Relaxed structures: Cr3Co3Ir2

In Cr3Co3Ir2, one Co atom in 9 was replaced by Zn or Mo. All runs used one cell of 24 atoms, in which the atoms and the lattice relaxed.

Mo substituting for Co in Cr3Co3Ir2 (P-6m2), 1 in 9, relaxed in LDA:
24
Lattice="5.108 0 4.0486 -2.5554 4.4061 4.0504 -2.5554 -4.4061 4.0504" pbc="T T T"
Ir -0.041 -0.002 2.047
Cr 0.001 -1.538 4.044
Ir -2.555 -1.471 4.05
Ir 2.549 -1.499 4.099
Cr -1.345 0.765 4.059
Cr 1.308 0.781 4.113
Cr 3.796 0.773 4.1
Cr -2.555 2.902 4.05
Mo -0.001 -4.372 6.075
Co -1.233 -2.204 6.054
Co 1.23 -2.204 6.096
Co -2.546 0.036 6.077
Ir -0.001 -0.007 6.075
Co 2.543 0.036 6.073
Co -3.777 2.178 6.084
Co -1.311 2.184 6.061
Co 1.308 2.184 6.089
Co 3.774 2.178 6.066
Ir -2.552 -1.499 8.05
Cr -3.798 0.773 8.049
Cr -1.311 0.781 8.036
Cr -0.004 -1.538 8.105
Cr 1.342 0.765 8.091
Ir 0.038 -0.002 10.102
